Relaxed structures: Au3AgSn3

Biaxial strain was applied to Au3AgSn3 in the (100) plane. Positive strain is tensile. Indices refer to the conventional cell of the ordered crystal (Cm). The atoms and the rest of the lattice relaxed, so that the only stress is the imposed one.

Au3AgSn3 (Cm), relaxed in r2SCAN (VASP):
{"group": "Cm", "cell": {"a": 13.255, "b": 4.365, "c": 5.598, "beta": 106.34}, "sites": [["Ag", "2a", 0.067, 0.5, 0.3442], ["Au", "2a", 0.001, 0, 0.0087], ["Au", "2a", 0.2201, 0, 0.298], ["Au", "2a", 0.2773, 0.5, 0.6885], ["Sn", "2a", 0.1593, 0, 0.7722], ["Sn", "2a", 0.3364, 0.5, 0.2091], ["Sn", "2a", 0.4387, 0, 0.6793]]}

Au3AgSn3 (Cm), relaxed in PBEsol (GPAW):
{"group": "Cm", "cell": {"a": 13.189, "b": 4.301, "c": 5.587, "beta": 107.57}, "sites": [["Ag", "2a", 0.0664, 0.5, 0.3524], ["Au", "2a", 0.0019, 0, 0.0129], ["Au", "2a", 0.2203, 0, 0.2972], ["Au", "2a", 0.2792, 0.5, 0.6863], ["Sn", "2a", 0.1558, 0, 0.763], ["Sn", "2a", 0.3375, 0.5, 0.2083], ["Sn", "2a", 0.439, 0, 0.6798]]}

Au3AgSn3 (Cm), -1% biaxial strain in the (100) plane, relaxed in r2SCAN (VASP):
{"group": "Cm", "cell": {"a": 13.39, "b": 4.321, "c": 5.541, "beta": 105.67}, "sites": [["Ag", "2a", 0.0689, 0.5, 0.3479], ["Au", "2a", 0.0008, 0, 0.0104], ["Au", "2a", 0.2182, 0, 0.2955], ["Au", "2a", 0.2789, 0.5, 0.6889], ["Sn", "2a", 0.1584, 0, 0.7707], ["Sn", "2a", 0.3364, 0.5, 0.2095], ["Sn", "2a", 0.4383, 0, 0.677]]}

Au3AgSn3 (Cm), -1% biaxial strain in the (100) plane, relaxed in PBEsol (GPAW):
{"group": "Cm", "cell": {"a": 13.312, "b": 4.257, "c": 5.534, "beta": 106.84}, "sites": [["Ag", "2a", 0.0685, 0.5, 0.3557], ["Au", "2a", 0.0015, 0, 0.0147], ["Au", "2a", 0.2184, 0, 0.2944], ["Au", "2a", 0.2806, 0.5, 0.6867], ["Sn", "2a", 0.1552, 0, 0.7628], ["Sn", "2a", 0.3372, 0.5, 0.2083], ["Sn", "2a", 0.4386, 0, 0.6775]]}

Au3AgSn3 (Cm), -1% biaxial strain in the (100) plane, relaxed in TM (VASP):
{"group": "Cm", "cell": {"a": 13.291, "b": 4.228, "c": 5.559, "beta": 107.78}, "sites": [["Ag", "2a", 0.068, 0.5, 0.3541], ["Au", "2a", 0.0006, 0, 0.0127], ["Au", "2a", 0.2167, 0, 0.2998], ["Au", "2a", 0.2821, 0.5, 0.6852], ["Sn", "2a", 0.1557, 0, 0.7662], ["Sn", "2a", 0.3371, 0.5, 0.2081], ["Sn", "2a", 0.4398, 0, 0.6738]]}

Au3AgSn3 (Cm), -0.5% biaxial strain in the (100) plane, relaxed in r2SCAN (VASP):
{"group": "Cm", "cell": {"a": 13.322, "b": 4.343, "c": 5.568, "beta": 106.01}, "sites": [["Ag", "2a", 0.068, 0.5, 0.3461], ["Au", "2a", 0.0009, 0, 0.0096], ["Au", "2a", 0.2192, 0, 0.2969], ["Au", "2a", 0.2781, 0.5, 0.6886], ["Sn", "2a", 0.1589, 0, 0.7715], ["Sn", "2a", 0.3364, 0.5, 0.2093], ["Sn", "2a", 0.4385, 0, 0.6781]]}

Au3AgSn3 (Cm), -0.5% biaxial strain in the (100) plane, relaxed in PBEsol (GPAW):
{"group": "Cm", "cell": {"a": 13.249, "b": 4.279, "c": 5.562, "beta": 107.25}, "sites": [["Ag", "2a", 0.0674, 0.5, 0.3542], ["Au", "2a", 0.0017, 0, 0.0138], ["Au", "2a", 0.2194, 0, 0.2959], ["Au", "2a", 0.2799, 0.5, 0.6864], ["Sn", "2a", 0.1555, 0, 0.7629], ["Sn", "2a", 0.3374, 0.5, 0.2082], ["Sn", "2a", 0.4387, 0, 0.6786]]}

Au3AgSn3 (Cm), -0.5% biaxial strain in the (100) plane, relaxed in TM (VASP):
{"group": "Cm", "cell": {"a": 13.227, "b": 4.249, "c": 5.587, "beta": 108.02}, "sites": [["Ag", "2a", 0.0672, 0.5, 0.3522], ["Au", "2a", 0.0008, 0, 0.0119], ["Au", "2a", 0.2174, 0, 0.3009], ["Au", "2a", 0.2816, 0.5, 0.6856], ["Sn", "2a", 0.1557, 0, 0.7657], ["Sn", "2a", 0.3372, 0.5, 0.2088], ["Sn", "2a", 0.44, 0, 0.6748]]}

Au3AgSn3 (Cm), +0.5% biaxial strain in the (100) plane, relaxed in r2SCAN (VASP):
{"group": "Cm", "cell": {"a": 13.191, "b": 4.387, "c": 5.624, "beta": 106.68}, "sites": [["Ag", "2a", 0.0661, 0.5, 0.3422], ["Au", "2a", 0.0011, 0, 0.0078], ["Au", "2a", 0.2211, 0, 0.2993], ["Au", "2a", 0.2765, 0.5, 0.6884], ["Sn", "2a", 0.1598, 0, 0.7728], ["Sn", "2a", 0.3365, 0.5, 0.209], ["Sn", "2a", 0.439, 0, 0.6804]]}

Au3AgSn3 (Cm), +0.5% biaxial strain in the (100) plane, relaxed in PBEsol (GPAW):
{"group": "Cm", "cell": {"a": 13.125, "b": 4.322, "c": 5.618, "beta": 107.91}, "sites": [["Ag", "2a", 0.0653, 0.5, 0.3505], ["Au", "2a", 0.002, 0, 0.0119], ["Au", "2a", 0.2212, 0, 0.2988], ["Au", "2a", 0.2785, 0.5, 0.6862], ["Sn", "2a", 0.1562, 0, 0.7634], ["Sn", "2a", 0.3375, 0.5, 0.2082], ["Sn", "2a", 0.4392, 0, 0.6811]]}

Au3AgSn3 (Cm), +0.5% biaxial strain in the (100) plane, relaxed in TM (VASP):
{"group": "Cm", "cell": {"a": 13.103, "b": 4.292, "c": 5.644, "beta": 108.59}, "sites": [["Ag", "2a", 0.0656, 0.5, 0.3476], ["Au", "2a", 0.001, 0, 0.0103], ["Au", "2a", 0.2193, 0, 0.3045], ["Au", "2a", 0.2803, 0.5, 0.6854], ["Sn", "2a", 0.156, 0, 0.7672], ["Sn", "2a", 0.3372, 0.5, 0.2086], ["Sn", "2a", 0.4406, 0, 0.6766]]}

Au3AgSn3 (Cm), +1% biaxial strain in the (100) plane, relaxed in r2SCAN (VASP) (doubtful):
{"group": "Cm", "cell": {"a": 13.129, "b": 4.409, "c": 5.652, "beta": 107.04}, "sites": [["Ag", "2a", 0.065, 0.5, 0.3405], ["Au", "2a", 0.0012, 0, 0.007], ["Au", "2a", 0.2221, 0, 0.3003], ["Au", "2a", 0.2757, 0.5, 0.6885], ["Sn", "2a", 0.1601, 0, 0.7729], ["Sn", "2a", 0.3366, 0.5, 0.209], ["Sn", "2a", 0.4392, 0, 0.6819]]}

Au3AgSn3 (Cm), +1% biaxial strain in the (100) plane, relaxed in PBEsol (GPAW):
{"group": "Cm", "cell": {"a": 13.064, "b": 4.343, "c": 5.645, "beta": 108.21}, "sites": [["Ag", "2a", 0.0643, 0.5, 0.3483], ["Au", "2a", 0.0021, 0, 0.011], ["Au", "2a", 0.2221, 0, 0.3003], ["Au", "2a", 0.2778, 0.5, 0.6863], ["Sn", "2a", 0.1566, 0, 0.7637], ["Sn", "2a", 0.3376, 0.5, 0.2082], ["Sn", "2a", 0.4395, 0, 0.6822]]}

Au3AgSn3 (Cm), +1% biaxial strain in the (100) plane, relaxed in TM (VASP):
{"group": "Cm", "cell": {"a": 13.037, "b": 4.313, "c": 5.672, "beta": 108.76}, "sites": [["Ag", "2a", 0.0645, 0.5, 0.3442], ["Au", "2a", 0.0009, 0, 0.0082], ["Au", "2a", 0.2199, 0, 0.3057], ["Au", "2a", 0.2793, 0.5, 0.6852], ["Sn", "2a", 0.1569, 0, 0.769], ["Sn", "2a", 0.3377, 0.5, 0.2099], ["Sn", "2a", 0.4408, 0, 0.6777]]}

Au3AgSn3 (Cm), +1% biaxial strain in the (100) plane, other dimensions held, relaxed in r2SCAN (VASP):
{"group": "Cm", "cell": {"a": 13.265, "b": 4.409, "c": 5.652, "beta": 106.47}, "sites": [["Ag", "2a", 0.0665, 0.5, 0.3412], ["Au", "2a", 0.001, 0, 0.0076], ["Au", "2a", 0.2213, 0, 0.2995], ["Au", "2a", 0.2758, 0.5, 0.688], ["Sn", "2a", 0.1605, 0, 0.7749], ["Sn", "2a", 0.336, 0.5, 0.2076], ["Sn", "2a", 0.4388, 0, 0.6811]]}

Au3AgSn3 (Cm), +1% biaxial strain in the (100) plane, other dimensions held, relaxed in PBEsol (GPAW):
{"group": "Cm", "cell": {"a": 13.2, "b": 4.343, "c": 5.646, "beta": 107.77}, "sites": [["Ag", "2a", 0.0661, 0.5, 0.3504], ["Au", "2a", 0.002, 0, 0.0123], ["Au", "2a", 0.221, 0, 0.2987], ["Au", "2a", 0.2784, 0.5, 0.686], ["Sn", "2a", 0.1567, 0, 0.7645], ["Sn", "2a", 0.3369, 0.5, 0.2069], ["Sn", "2a", 0.439, 0, 0.6811]]}
